Crystal record: BaSrGa2 (C2)

BaSrGa2 was built from BaSrAl2 (Cmcm) by replacing Al by Ga, then rearranging the Sr and Ba atoms into a pattern of space group C2.

How was it computed?
r2SCAN: meta-GGA DFT (VASP), gave the structure
PBEsol: plane-wave DFT (GPAW), relaxed for itself
PET-MAD-S 1.6: machine-learned potential, relaxed for itself

Computing times, on virtual CPUs of a shared AMD EPYC server
Method | k-points | One run
r2SCAN (VASP) | 4×4×4 | not given
r2SCAN (GPAW) | 4×4×4 | 31 min on 8 CPUs
PBEsol (GPAW) | 4×4×4 | 4.4 min on 8 CPUs
PET-MAD-S 1.6 | n/a | under 1 s on 1 CPU
One run is the wall time to compute the 16-atom cell from scratch, at fixed geometry with those k-points, plus any analysis of its bands, orbitals and charges, which differs between methods.

The density of states is a broadened average over interpolated bands, and can be 20% or more from the value at the Fermi level itself. The k-mesh alone can make changes of about 3% in the density of states, so its trend here is hardly resolved.

Where are the atoms?
The crystal is monoclinic (C2). Its primitive cell in fractional coordinates:
a, b, c = 8.781, 8.781, 9.086 Å; α, β, γ = 82.96°, 82.96°, 119.63°
Ga 0.6673 0.5835 0.4984
Ga 0.1666 0.0842 0.4984
Ga 0.8339 0.9171 0.5001
Ga 0.3337 0.4169 0.4967
Ga 0.6686 0.0852 0.4968
Ga 0.1656 0.5822 0.5
Ga 0.8339 0.4169 0.4984
Ga 0.3335 0.9173 0.4984
Sr 0.0626 0.3127 0.2434
Sr 0.4359 0.186 0.7496
Sr 0.9381 0.1882 0.7534
Sr 0.0648 0.8149 0.2472
Ba 0.5687 0.82 0.2279
Ba 0.9342 0.6827 0.7721
Ba 0.4308 0.6821 0.7689
Ba 0.5681 0.3166 0.2247

What is known of its stability?
At 0 K, PET-MAD-S 1.6 finds no imaginary vibration at the zone centre. In r2SCAN another ordering, of space group P-1, lies 5 meV/atom lower.

What does the calculation predict?
Method | Formation energy (eV/atom) | Volume per atom (Å³) | Bulk modulus (GPa) | Density of states within 0.4 eV of E_F (states/eV per atom)
r2SCAN | −0.475 | 36.91 | n/a | 0.63
PBEsol | −0.390 | 35.67 | n/a | 0.77
PET-MAD-S 1.6 | −0.478 | 36.49 | 23 | n/a

It has no band gap in r2SCAN.